Relaxed structures: TiSi5C6

In TiSi5C6, every Ti atom was replaced by Ge, Zr or Hf. Each began in the structure of TiSi5C6, and the atoms and the lattice relaxed within its symmetry.

TiSi5C6 (R3), relaxed in LDA (GPAW):
{"group": "R3", "cell": {"a": 5.411, "c": 15.018}, "sites": [["C", "3a", 0, 0, 0.125], ["C", "3a", 0, 0, 0.4631], ["C", "3a", 0, 0, 0.7938], ["C", "9b", 0.0252, 0.6904, 0.958], ["Si", "3a", 0, 0, 0.3353], ["Si", "3a", 0, 0, 0.9997], ["Si", "9b", 0.006, 0.6715, 0.8332], ["Ti", "3a", 0, 0, 0.6596]]}

TiSi5C6 (R3), relaxed in MS1 (VASP):
{"group": "R3", "cell": {"a": 5.452, "c": 15.183}, "sites": [["C", "3a", 0, 0, 0.1244], ["C", "3a", 0, 0, 0.4627], ["C", "3a", 0, 0, 0.7949], ["C", "9b", 0.0271, 0.692, 0.9577], ["Si", "3a", 0, 0, 0.335], ["Si", "3a", 0, 0, 0.9992], ["Si", "9b", 0.0065, 0.6715, 0.8334], ["Ti", "3a", 0, 0, 0.6606]]}

GeSi5C6 (R3), relaxed in r2SCAN (our DFT code):
{"group": "R3", "cell": {"a": 5.368, "c": 15.276}, "sites": [["C", "3a", 0, 0, 0.2046], ["C", "3a", 0, 0, 0.5407], ["C", "3a", 0, 0, 0.8762], ["C", "9b", 0.0013, 0.6562, 0.376], ["Ge", "3a", 0, 0, 0.3332], ["Si", "3a", 0, 0, 0.001], ["Si", "3a", 0, 0, 0.6663], ["Si", "9b", 0.0008, 0.6691, 0.8333]]}

GeSi5C6 (R3), relaxed in PBEsol (our DFT code):
{"group": "R3", "cell": {"a": 5.368, "c": 15.274}, "sites": [["C", "3a", 0, 0, 0.2046], ["C", "3a", 0, 0, 0.5407], ["C", "3a", 0, 0, 0.8763], ["C", "9b", 0.0014, 0.6565, 0.376], ["Ge", "3a", 0, 0, 0.3332], ["Si", "3a", 0, 0, 0.001], ["Si", "3a", 0, 0, 0.6662], ["Si", "9b", 0.0006, 0.6691, 0.8333]]}

GeSi5C6 (R3), relaxed in LDA (GPAW):
{"group": "R3", "cell": {"a": 5.345, "c": 15.21}, "sites": [["C", "3a", 0, 0, 0.2045], ["C", "3a", 0, 0, 0.5407], ["C", "3a", 0, 0, 0.8763], ["C", "9b", 0.0014, 0.6561, 0.376], ["Ge", "3a", 0, 0, 0.3332], ["Si", "3a", 0, 0, 0.001], ["Si", "3a", 0, 0, 0.6662], ["Si", "9b", 0.0006, 0.6691, 0.8333]]}

GeSi5C6 (R3), relaxed in MS1 (VASP):
{"group": "R3", "cell": {"a": 5.376, "c": 15.296}, "sites": [["C", "3a", 0, 0, 0.2048], ["C", "3a", 0, 0, 0.5406], ["C", "3a", 0, 0, 0.8761], ["C", "9b", 0.0014, 0.6563, 0.3759], ["Ge", "3a", 0, 0, 0.3335], ["Si", "3a", 0, 0, 0.0009], ["Si", "3a", 0, 0, 0.6662], ["Si", "9b", 0.0009, 0.6691, 0.8333]]}

ZrSi5C6 (R3), relaxed in r2SCAN (our DFT code):
{"group": "R3", "cell": {"a": 5.547, "c": 15.103}, "sites": [["C", "3a", 0, 0, 0.1241], ["C", "3a", 0, 0, 0.4692], ["C", "3a", 0, 0, 0.7947], ["C", "9b", 0.0539, 0.7179, 0.9582], ["Si", "3a", 0, 0, 0.3374], ["Si", "3a", 0, 0, 0.9991], ["Si", "9b", 0.0184, 0.6841, 0.8339], ["Zr", "3a", 0, 0, 0.6493]]}

ZrSi5C6 (R3), relaxed in PBEsol (our DFT code):
{"group": "R3", "cell": {"a": 5.545, "c": 15.03}, "sites": [["C", "3a", 0, 0, 0.1245], ["C", "3a", 0, 0, 0.4698], ["C", "3a", 0, 0, 0.794], ["C", "9b", 0.0536, 0.7174, 0.9586], ["Si", "3a", 0, 0, 0.338], ["Si", "3a", 0, 0, 0.9992], ["Si", "9b", 0.0182, 0.6841, 0.8337], ["Zr", "3a", 0, 0, 0.6479]]}

ZrSi5C6 (R3), relaxed in LDA (GPAW):
{"group": "R3", "cell": {"a": 5.514, "c": 14.95}, "sites": [["C", "3a", 0, 0, 0.1246], ["C", "3a", 0, 0, 0.4697], ["C", "3a", 0, 0, 0.7938], ["C", "9b", 0.0523, 0.7161, 0.9586], ["Si", "3a", 0, 0, 0.338], ["Si", "3a", 0, 0, 0.9993], ["Si", "9b", 0.0176, 0.6835, 0.8336], ["Zr", "3a", 0, 0, 0.6481]]}

ZrSi5C6 (R3), relaxed in MS1 (VASP):
{"group": "R3", "cell": {"a": 5.553, "c": 15.153}, "sites": [["C", "3a", 0, 0, 0.1238], ["C", "3a", 0, 0, 0.4682], ["C", "3a", 0, 0, 0.7953], ["C", "9b", 0.0527, 0.7166, 0.9581], ["Si", "3a", 0, 0, 0.3371], ["Si", "3a", 0, 0, 0.9988], ["Si", "9b", 0.0171, 0.6822, 0.8339], ["Zr", "3a", 0, 0, 0.6508]]}

HfSi5C6 (R3), relaxed in LDA (GPAW):
{"group": "R3", "cell": {"a": 5.503, "c": 14.983}, "sites": [["C", "3a", 0, 0, 0.1243], ["C", "3a", 0, 0, 0.4686], ["C", "3a", 0, 0, 0.794], ["C", "9b", 0.0484, 0.7124, 0.9583], ["Hf", "3a", 0, 0, 0.651], ["Si", "3a", 0, 0, 0.3374], ["Si", "3a", 0, 0, 0.9991], ["Si", "9b", 0.0157, 0.681, 0.8336]]}

HfSi5C6 (R3), relaxed in MS1 (VASP):
{"group": "R3", "cell": {"a": 5.534, "c": 15.175}, "sites": [["C", "3a", 0, 0, 0.2047], ["C", "3a", 0, 0, 0.5332], ["C", "3a", 0, 0, 0.8763], ["C", "9b", 0.0026, 0.6223, 0.3755], ["Hf", "3a", 0, 0, 0.3461], ["Si", "3a", 0, 0, 0.0014], ["Si", "3a", 0, 0, 0.6637], ["Si", "9b", 0.0019, 0.6541, 0.4994]]}

ZrSi5C6 (R3), held on the lattice of TiSi5C6, relaxed in r2SCAN (our DFT code):
{"group": "R3", "cell": {"a": 5.439, "c": 15.134}, "sites": [["C", "3a", 0, 0, 0.2048], ["C", "3a", 0, 0, 0.5315], ["C", "3a", 0, 0, 0.8765], ["C", "9b", 0.003, 0.6158, 0.3761], ["Si", "3a", 0, 0, 0.0007], ["Si", "3a", 0, 0, 0.6623], ["Si", "9b", 0.0016, 0.6514, 0.4992], ["Zr", "3a", 0, 0, 0.3482]]}

ZrSi5C6 (R3), held on the lattice of TiSi5C6, relaxed in PBEsol (our DFT code):
{"group": "R3", "cell": {"a": 5.438, "c": 15.091}, "sites": [["C", "3a", 0, 0, 0.1237], ["C", "3a", 0, 0, 0.469], ["C", "3a", 0, 0, 0.7944], ["C", "9b", 0.0537, 0.7172, 0.9574], ["Si", "3a", 0, 0, 0.3385], ["Si", "3a", 0, 0, 0.9995], ["Si", "9b", 0.0166, 0.6818, 0.8339], ["Zr", "3a", 0, 0, 0.6508]]}

ZrSi5C6 (R3), held on the lattice of TiSi5C6, relaxed in LDA (GPAW):
{"group": "R3", "cell": {"a": 5.411, "c": 15.017}, "sites": [["C", "3a", 0, 0, 0.2057], ["C", "3a", 0, 0, 0.5312], ["C", "3a", 0, 0, 0.8761], ["C", "9b", 0.0031, 0.6177, 0.3759], ["Si", "3a", 0, 0, 0.0004], ["Si", "3a", 0, 0, 0.6616], ["Si", "9b", 0.0014, 0.6521, 0.4995], ["Zr", "3a", 0, 0, 0.3489]]}

ZrSi5C6 (R3), held on the lattice of TiSi5C6, relaxed in MS1 (VASP):
{"group": "R3", "cell": {"a": 5.452, "c": 15.183}, "sites": [["C", "3a", 0, 0, 0.1232], ["C", "3a", 0, 0, 0.4676], ["C", "3a", 0, 0, 0.7958], ["C", "9b", 0.0526, 0.7161, 0.9572], ["Si", "3a", 0, 0, 0.3374], ["Si", "3a", 0, 0, 0.9989], ["Si", "9b", 0.0157, 0.6803, 0.8341], ["Zr", "3a", 0, 0, 0.6532]]}
